Relaxed structures: ZrGeO4

In ZrGeO4, one Ge atom in 8 was replaced by Sc or Re. All runs used one cell of 48 atoms, in which the atoms and the lattice relaxed.

Sc substituting for Ge in ZrGeO4 (I41/a), 1 in 8, spin-polarized, relaxed in r2SCAN:
{"group": "I-4", "cell": {"a": 6.944, "c": 21.144}, "sites": [["Ge", "2b", 0, 0, 0.5], ["Ge", "2c", 0, 0.5, 0.25], ["Ge", "2d", 0, 0.5, 0.75], ["Ge", "8g", 0.2428, 0.7486, 0.8734], ["O", "8g", 0.0292, 0.7138, 0.9177], ["O", "8g", 0.0303, 0.2017, 0.1668], ["O", "8g", 0.0306, 0.2055, 0.6667], ["O", "8g", 0.0406, 0.7106, 0.4147], ["O", "8g", 0.0444, 0.2815, 0.7914], ["O", "8g", 0.0474, 0.2814, 0.2906], ["O", "8g", 0.0475, 0.7811, 0.5409], ["O", "8g", 0.0605, 0.7572, 0.0448], ["Sc", "2a", 0, 0, 0], ["Zr", "4e", 0, 0, 0.2498], ["Zr", "4f", 0, 0.5, 0.0024], ["Zr", "8g", 0.2435, 0.2516, 0.3749]]}

Sc substituting for Ge in ZrGeO4 (I41/a), 1 in 8, spin-polarized, relaxed in PBEsol:
{"group": "I-4", "cell": {"a": 6.933, "c": 21.027}, "sites": [["Ge", "2b", 0, 0, 0.5], ["Ge", "2c", 0, 0.5, 0.25], ["Ge", "2d", 0, 0.5, 0.75], ["Ge", "8g", 0.2426, 0.7484, 0.8734], ["O", "8g", 0.0278, 0.7141, 0.9183], ["O", "8g", 0.0289, 0.2027, 0.1674], ["O", "8g", 0.0291, 0.2061, 0.6674], ["O", "8g", 0.0392, 0.7118, 0.4154], ["O", "8g", 0.0432, 0.28, 0.7922], ["O", "8g", 0.0467, 0.2799, 0.2911], ["O", "8g", 0.0468, 0.7794, 0.5415], ["O", "8g", 0.059, 0.7575, 0.0452], ["Sc", "2a", 0, 0, 0], ["Zr", "4e", 0, 0, 0.2499], ["Zr", "4f", 0, 0.5, 0.0026], ["Zr", "8g", 0.2439, 0.2517, 0.375]]}

Sc substituting for Ge in ZrGeO4 (I41/a), 1 in 8, spin-polarized, relaxed in r2SCAN+D3(BJ):
{"group": "I-4", "cell": {"a": 6.93, "c": 21.07}, "sites": [["Ge", "2b", 0, 0, 0.5], ["Ge", "2c", 0, 0.5, 0.25], ["Ge", "2d", 0, 0.5, 0.75], ["Ge", "8g", 0.2427, 0.7487, 0.8734], ["O", "8g", 0.0292, 0.7139, 0.9179], ["O", "8g", 0.0303, 0.2019, 0.167], ["O", "8g", 0.0307, 0.2056, 0.6669], ["O", "8g", 0.0406, 0.7109, 0.4149], ["O", "8g", 0.0442, 0.2815, 0.7916], ["O", "8g", 0.0473, 0.781, 0.5411], ["O", "8g", 0.0473, 0.2814, 0.2907], ["O", "8g", 0.0601, 0.7574, 0.0449], ["Sc", "2a", 0, 0, 0], ["Zr", "4e", 0, 0, 0.2498], ["Zr", "4f", 0, 0.5, 0.0024], ["Zr", "8g", 0.2436, 0.2515, 0.3749]]}

Re substituting for Ge in ZrGeO4 (I41/a), 1 in 8, spin-polarized, relaxed in r2SCAN:
{"group": "I-4", "cell": {"a": 6.929, "c": 21.125}, "sites": [["Ge", "2b", 0, 0, 0.5], ["Ge", "2c", 0, 0.5, 0.25], ["Ge", "2d", 0, 0.5, 0.75], ["Ge", "8g", 0.247, 0.7508, 0.8744], ["O", "8g", 0.0298, 0.2022, 0.1663], ["O", "8g", 0.0315, 0.7136, 0.9184], ["O", "8g", 0.0322, 0.2052, 0.6663], ["O", "8g", 0.0346, 0.7056, 0.4149], ["O", "8g", 0.0452, 0.2817, 0.7915], ["O", "8g", 0.047, 0.7808, 0.541], ["O", "8g", 0.0479, 0.2806, 0.2904], ["O", "8g", 0.0577, 0.7654, 0.0431], ["Re", "2a", 0, 0, 0], ["Zr", "4e", 0, 0, 0.2495], ["Zr", "4f", 0, 0.5, 0.0009], ["Zr", "8g", 0.2455, 0.2493, 0.3746]]}

Re substituting for Ge in ZrGeO4 (I41/a), 1 in 8, spin-polarized, relaxed in PBEsol:
{"group": "I-4", "cell": {"a": 6.917, "c": 21.01}, "sites": [["Ge", "2b", 0, 0, 0.5], ["Ge", "2c", 0, 0.5, 0.25], ["Ge", "2d", 0, 0.5, 0.75], ["Ge", "8g", 0.2469, 0.7512, 0.8744], ["O", "8g", 0.0281, 0.2031, 0.167], ["O", "8g", 0.0305, 0.7159, 0.9195], ["O", "8g", 0.0311, 0.2063, 0.6669], ["O", "8g", 0.0329, 0.7062, 0.4155], ["O", "8g", 0.0438, 0.2803, 0.7923], ["O", "8g", 0.0466, 0.7792, 0.5416], ["O", "8g", 0.0472, 0.2791, 0.291], ["O", "8g", 0.0564, 0.766, 0.0438], ["Re", "2a", 0, 0, 0], ["Zr", "4e", 0, 0, 0.2496], ["Zr", "4f", 0, 0.5, 0.0012], ["Zr", "8g", 0.2459, 0.2492, 0.3746]]}

Re substituting for Ge in ZrGeO4 (I41/a), 1 in 8, spin-polarized, relaxed in r2SCAN+D3(BJ):
{"group": "I-4", "cell": {"a": 6.915, "c": 21.051}, "sites": [["Ge", "2b", 0, 0, 0.5], ["Ge", "2c", 0, 0.5, 0.25], ["Ge", "2d", 0, 0.5, 0.75], ["Ge", "8g", 0.2469, 0.7509, 0.8744], ["O", "8g", 0.0297, 0.2023, 0.1665], ["O", "8g", 0.0315, 0.714, 0.9186], ["O", "8g", 0.0324, 0.2054, 0.6665], ["O", "8g", 0.0346, 0.7058, 0.4151], ["O", "8g", 0.045, 0.2817, 0.7917], ["O", "8g", 0.0468, 0.7808, 0.5411], ["O", "8g", 0.0478, 0.2807, 0.2906], ["O", "8g", 0.0575, 0.7654, 0.0433], ["Re", "2a", 0, 0, 0], ["Zr", "4e", 0, 0, 0.2495], ["Zr", "4f", 0, 0.5, 0.001], ["Zr", "8g", 0.2455, 0.2492, 0.3745]]}
